Relaxed structures: Al2S3

One point defect at a time was put into Al2S3: Al vacancy; S vacancy (2-fold site); Al-on-S antisite (2-fold site). The perfect cell has 40 atoms. Its lattice was held, and the atoms relaxed.

Al2S3 (I41md), relaxed in r2SCAN+D3(BJ)-ATM:
{"group": "I4_1md", "cell": {"a": 6.709, "c": 10.488}, "sites": [["Al", "8b", 0, 0.2708, 0.2503], ["S", "4a", 0, 0, 0.3686], ["S", "8b", 0, 0.2495, 0.0345]]}

A neutral Al vacancy in Al2S3 (I41md), 40-atom cell, spin-polarized, relaxed in HSE06:
39
Lattice="6.7443 6.7443 0 -6.7443 6.7443 0 0 6.7443 10.6276" pbc="T T T"
Al -0.01 1.448 0.02
Al 0.01 8.192 0.02
S 3.372 9.981 1.245
S -3.372 9.944 1.507
S -0.033 4.938 2.212
S 0.033 11.682 2.212
S -0.014 1.61 2.282
S 0.014 8.354 2.282
Al -1.618 3.265 2.58
Al 1.618 10.01 2.58
Al 1.513 3.295 2.682
Al -1.513 10.039 2.682
S 3.372 6.708 4
S 1.905 10.125 4.788
S 4.839 10.125 4.788
S -5.066 10.135 4.97
S -1.679 10.135 4.97
S 3.372 13.295 5.11
Al 3.372 8.503 5.274
Al -3.372 11.698 5.275
Al -3.372 8.733 5.638
S 0.021 6.949 6.728
S -0.021 13.693 6.728
S 3.372 12.308 6.964
S -3.372 11.947 7.528
S 3.372 8.53 7.573
S -3.372 8.688 7.897
Al -1.797 6.974 7.953
Al -4.914 13.612 7.964
Al -1.83 13.612 7.964
Al 1.797 13.719 7.953
S -0.003 9.993 9.379
S 0.003 16.737 9.379
S -5.073 13.423 10.227
S -1.671 13.423 10.227
S 1.671 13.371 10.194
S 5.073 13.371 10.194
Al -0.019 11.84 10.571
Al 0.019 18.584 10.571

A neutral Al vacancy in Al2S3 (I41md), 40-atom cell, spin-polarized, relaxed in PBEsol:
39
Lattice="6.6964 6.6964 0 -6.6964 6.6964 0 0 6.6964 10.5177" pbc="T T T"
Al -0.03 1.417 0.03
Al 0.03 8.113 0.03
S 3.348 9.897 1.2
S -3.348 9.848 1.443
S -0.031 4.923 2.2
S 0.031 11.619 2.2
S -0.024 1.564 2.295
S 0.024 8.261 2.295
Al -1.609 3.243 2.566
Al 1.501 3.264 2.648
Al 1.609 9.94 2.566
Al -1.501 9.96 2.648
S 3.348 6.693 3.917
S 1.857 10.092 4.78
S 4.84 10.092 4.78
S -5.056 10.075 4.936
S -1.641 10.075 4.936
S 3.348 13.18 5.032
Al 3.348 8.474 5.23
Al -3.348 11.637 5.211
Al -3.348 8.672 5.583
S 0.024 6.92 6.605
S -0.024 13.616 6.605
S 3.348 12.189 6.89
S 3.348 8.525 7.53
S -3.348 11.861 7.466
S -3.348 8.651 7.845
Al 1.814 6.846 7.881
Al -1.781 6.929 7.863
Al -1.814 13.542 7.881
Al 1.781 13.625 7.863
S -0.038 9.89 9.234
S 0.038 16.587 9.234
S 1.688 13.239 10.102
S 5.009 13.239 10.102
S -5.012 13.324 10.145
S -1.684 13.324 10.145
Al -0.033 11.733 10.445
Al 0.033 18.43 10.445

A neutral Al vacancy in Al2S3 (I41md), 40-atom cell, spin-polarized, relaxed in r2SCAN:
39
Lattice="6.7408 6.7408 0 -6.7408 6.7408 0 0 6.7408 10.5774" pbc="T T T"
Al -0.019 1.447 0.016
Al 0.019 8.188 0.016
S 3.37 9.998 1.252
S -3.37 9.931 1.485
S -0.026 4.946 2.211
S 0.026 11.687 2.211
S -0.019 1.609 2.277
S 0.019 8.35 2.277
Al -1.61 3.276 2.582
Al 1.61 10.017 2.582
Al 1.51 3.293 2.664
Al -1.51 10.033 2.664
S 3.37 6.713 3.982
S 1.866 10.11 4.795
S 4.875 10.11 4.795
S -5.066 10.128 4.95
S -1.674 10.128 4.95
S 3.37 13.278 5.049
Al 3.37 8.517 5.254
Al -3.37 11.693 5.252
Al -3.37 8.721 5.597
S 0.027 6.936 6.682
S -0.027 13.677 6.682
S 3.37 12.281 6.912
S -3.37 11.936 7.504
S 3.37 8.536 7.554
Al -1.798 6.956 7.903
S -3.37 8.673 7.855
Al -4.907 13.607 7.926
Al -1.834 13.607 7.926
Al 1.798 13.697 7.903
S -0.014 9.993 9.324
S 0.014 16.733 9.324
S 1.677 13.357 10.144
S 5.064 13.357 10.144
S -5.068 13.424 10.188
S -1.673 13.424 10.188
Al -0.023 11.839 10.52
Al 0.023 18.58 10.52

A neutral Al vacancy in Al2S3 (I41md), 40-atom cell, spin-polarized, relaxed in r2SCAN+D3(BJ)-ATM:
39
Lattice="6.7089 6.7089 0 -6.7089 6.7089 0 0 6.7089 10.4885" pbc="T T T"
Al -0.03 1.435 0.018
Al 0.03 8.144 0.018
S 3.354 9.961 1.226
S -3.354 9.876 1.453
S -0.024 4.933 2.202
S 0.024 11.642 2.202
S -0.027 1.594 2.274
S 0.027 8.303 2.274
Al -1.604 3.269 2.566
Al 1.502 3.275 2.641
Al -1.502 9.984 2.641
Al 1.604 9.977 2.566
S 3.354 6.688 3.927
S 1.847 10.069 4.776
S 4.862 10.069 4.776
S -5.053 10.085 4.921
S -1.656 10.085 4.921
S 3.354 13.211 4.979
Al 3.354 8.479 5.215
Al -3.354 11.644 5.207
Al -3.354 8.68 5.545
S 0.032 6.903 6.602
S -0.032 13.612 6.602
S 3.354 12.211 6.841
S 3.354 8.514 7.509
S -3.354 11.878 7.453
Al -1.788 6.918 7.826
S -3.354 8.633 7.797
Al 1.788 13.627 7.826
Al -4.884 13.55 7.863
Al -1.825 13.55 7.863
S -0.027 9.938 9.223
S 0.027 16.646 9.223
S 1.68 13.279 10.062
S 5.029 13.279 10.062
S -5.037 13.363 10.118
S -1.672 13.363 10.118
Al -0.028 11.777 10.427
Al 0.028 18.486 10.427

A neutral S vacancy (2-fold site) in Al2S3 (I41md), 40-atom cell, relaxed in HSE06:
{"group": "Fmm2", "cell": {"a": 13.489, "b": 13.489, "c": 21.255}, "sites": [["Al", "8c", 0, 0.1133, 0.5013], ["Al", "8c", 0, 0.1143, 0.9991], ["Al", "8d", 0.1095, 0, 0.3732], ["Al", "8d", 0.1443, 0, 0.8761], ["Al", "16e", 0.1146, 0.2489, 0.6247], ["Al", "16e", 0.2462, 0.1352, 0.2499], ["S", "4a", 0, 0, 0.8237], ["S", "8b", 0.25, 0.25, 0.0672], ["S", "8c", 0, 0.1251, 0.6077], ["S", "8c", 0, 0.1273, 0.1064], ["S", "8c", 0, 0.2485, 0.443], ["S", "8d", 0.1237, 0, 0.4815], ["S", "8d", 0.1252, 0, 0.9827], ["S", "8d", 0.2416, 0, 0.1919], ["S", "16e", 0.1263, 0.2463, 0.7316], ["S", "16e", 0.2358, 0.1209, 0.3557]]}

A neutral S vacancy (2-fold site) in Al2S3 (I41md), 40-atom cell, relaxed in PBEsol:
{"group": "Fmm2", "cell": {"a": 13.393, "b": 13.393, "c": 21.035}, "sites": [["Al", "8c", 0, 0.1134, 0.5012], ["Al", "8c", 0, 0.1144, 0.9989], ["Al", "8d", 0.1093, 0, 0.3732], ["Al", "8d", 0.1445, 0, 0.8762], ["Al", "16e", 0.1148, 0.2489, 0.6246], ["Al", "16e", 0.2463, 0.135, 0.2497], ["S", "4a", 0, 0, 0.822], ["S", "8b", 0.25, 0.25, 0.0648], ["S", "8c", 0, 0.1231, 0.6088], ["S", "8c", 0, 0.1253, 0.1074], ["S", "8c", 0, 0.2483, 0.4406], ["S", "8d", 0.1259, 0, 0.4826], ["S", "8d", 0.1273, 0, 0.984], ["S", "8d", 0.2412, 0, 0.1895], ["S", "16e", 0.1243, 0.2461, 0.7327], ["S", "16e", 0.2355, 0.1228, 0.3569]]}

A neutral S vacancy (2-fold site) in Al2S3 (I41md), 40-atom cell, relaxed in r2SCAN:
{"group": "Fmm2", "cell": {"a": 13.482, "b": 13.482, "c": 21.155}, "sites": [["Al", "8c", 0, 0.1132, 0.5013], ["Al", "8c", 0, 0.114, 0.9991], ["Al", "8d", 0.1104, 0, 0.373], ["Al", "8d", 0.1441, 0, 0.876], ["Al", "16e", 0.1144, 0.249, 0.6247], ["Al", "16e", 0.2466, 0.1354, 0.2498], ["S", "4a", 0, 0, 0.8229], ["S", "8b", 0.25, 0.25, 0.0667], ["S", "8c", 0, 0.1248, 0.6081], ["S", "8c", 0, 0.1269, 0.1067], ["S", "8c", 0, 0.2487, 0.4425], ["S", "8d", 0.124, 0, 0.4818], ["S", "8d", 0.1255, 0, 0.983], ["S", "8d", 0.2424, 0, 0.1913], ["S", "16e", 0.126, 0.2465, 0.7319], ["S", "16e", 0.2364, 0.1214, 0.3561]]}

A neutral S vacancy (2-fold site) in Al2S3 (I41md), 40-atom cell, relaxed in r2SCAN+D3(BJ)-ATM:
{"group": "Fmm2", "cell": {"a": 13.418, "b": 13.418, "c": 20.977}, "sites": [["Al", "8c", 0, 0.1132, 0.5012], ["Al", "8c", 0, 0.1141, 0.999], ["Al", "8d", 0.1101, 0, 0.3729], ["Al", "8d", 0.1442, 0, 0.8759], ["Al", "16e", 0.1145, 0.2489, 0.6245], ["Al", "16e", 0.2465, 0.1353, 0.2497], ["S", "4a", 0, 0, 0.822], ["S", "8b", 0.25, 0.25, 0.0655], ["S", "8c", 0, 0.1241, 0.6086], ["S", "8c", 0, 0.1263, 0.1073], ["S", "8c", 0, 0.2486, 0.4414], ["S", "8d", 0.1247, 0, 0.4824], ["S", "8d", 0.1262, 0, 0.9836], ["S", "8d", 0.2424, 0, 0.1902], ["S", "16e", 0.1253, 0.2464, 0.7325], ["S", "16e", 0.2361, 0.122, 0.3567]]}

A neutral Al-on-S antisite (2-fold site) in Al2S3 (I41md), 40-atom cell, spin-polarized, relaxed in HSE06:
{"group": "Fmm2", "cell": {"a": 13.489, "b": 13.489, "c": 21.255}, "sites": [["Al", "4a", 0, 0, 0.2961], ["Al", "8c", 0, 0.1132, 0.4994], ["Al", "8c", 0, 0.1149, 0.0003], ["Al", "8d", 0.1297, 0, 0.8754], ["Al", "8d", 0.1474, 0, 0.3722], ["Al", "16e", 0.1145, 0.2487, 0.1255], ["Al", "16e", 0.2434, 0.1349, 0.7523], ["S", "4a", 0, 0, 0.8141], ["S", "8b", 0.25, 0.25, 0.0681], ["S", "8c", 0, 0.1252, 0.107], ["S", "8c", 0, 0.1275, 0.6071], ["S", "8c", 0, 0.2496, 0.4425], ["S", "8d", 0.123, 0, 0.9822], ["S", "8d", 0.1248, 0, 0.481], ["S", "8d", 0.2363, 0, 0.6942], ["S", "16e", 0.1266, 0.243, 0.2326], ["S", "16e", 0.2385, 0.1267, 0.859]]}

A neutral Al-on-S antisite (2-fold site) in Al2S3 (I41md), 40-atom cell, spin-polarized, relaxed in PBEsol:
{"group": "Fmm2", "cell": {"a": 13.393, "b": 13.393, "c": 21.035}, "sites": [["Al", "4a", 0, 0, 0.2911], ["Al", "8c", 0, 0.1134, 0.4992], ["Al", "8c", 0, 0.115, 0.0004], ["Al", "8d", 0.1296, 0, 0.8756], ["Al", "8d", 0.1463, 0, 0.3712], ["Al", "16e", 0.1147, 0.2488, 0.1256], ["Al", "16e", 0.2433, 0.1346, 0.7526], ["S", "4a", 0, 0, 0.8121], ["S", "8b", 0.25, 0.25, 0.066], ["S", "8c", 0, 0.1232, 0.1084], ["S", "8c", 0, 0.1254, 0.6081], ["S", "8c", 0, 0.2499, 0.4403], ["S", "8d", 0.1252, 0, 0.9837], ["S", "8d", 0.1266, 0, 0.4815], ["S", "8d", 0.2342, 0, 0.6921], ["S", "16e", 0.1246, 0.2424, 0.234], ["S", "16e", 0.2388, 0.1287, 0.8604]]}

A neutral Al-on-S antisite (2-fold site) in Al2S3 (I41md), 40-atom cell, spin-polarized, relaxed in r2SCAN:
{"group": "Fmm2", "cell": {"a": 13.482, "b": 13.482, "c": 21.155}, "sites": [["Al", "4a", 0, 0, 0.2957], ["Al", "8c", 0, 0.113, 0.4994], ["Al", "8c", 0, 0.1148, 0.0001], ["Al", "8d", 0.13, 0, 0.8753], ["Al", "8d", 0.1473, 0, 0.3723], ["Al", "16e", 0.1144, 0.2487, 0.1254], ["Al", "16e", 0.2433, 0.1351, 0.7522], ["S", "4a", 0, 0, 0.8137], ["S", "8b", 0.25, 0.25, 0.0676], ["S", "8c", 0, 0.1249, 0.1072], ["S", "8c", 0, 0.1271, 0.6075], ["S", "8c", 0, 0.2495, 0.442], ["S", "8d", 0.1233, 0, 0.9826], ["S", "8d", 0.1252, 0, 0.4815], ["S", "8d", 0.2356, 0, 0.6936], ["S", "16e", 0.1263, 0.2428, 0.2329], ["S", "16e", 0.2387, 0.1269, 0.8593]]}

A neutral Al-on-S antisite (2-fold site) in Al2S3 (I41md), 40-atom cell, spin-polarized, relaxed in r2SCAN+D3(BJ)-ATM:
{"group": "Fmm2", "cell": {"a": 13.418, "b": 13.418, "c": 20.977}, "sites": [["Al", "4a", 0, 0, 0.2942], ["Al", "8c", 0, 0.113, 0.4994], ["Al", "8c", 0, 0.1149, 0], ["Al", "8d", 0.1299, 0, 0.8753], ["Al", "8d", 0.147, 0, 0.3723], ["Al", "16e", 0.1145, 0.2487, 0.1253], ["Al", "16e", 0.2432, 0.1349, 0.7522], ["S", "4a", 0, 0, 0.8127], ["S", "8b", 0.25, 0.25, 0.0665], ["S", "8c", 0, 0.1243, 0.1078], ["S", "8c", 0, 0.1264, 0.6081], ["S", "8c", 0, 0.2494, 0.4409], ["S", "8d", 0.124, 0, 0.9832], ["S", "8d", 0.1258, 0, 0.4821], ["S", "8d", 0.2353, 0, 0.6925], ["S", "16e", 0.1257, 0.2427, 0.2335], ["S", "16e", 0.2387, 0.1276, 0.8599]]}
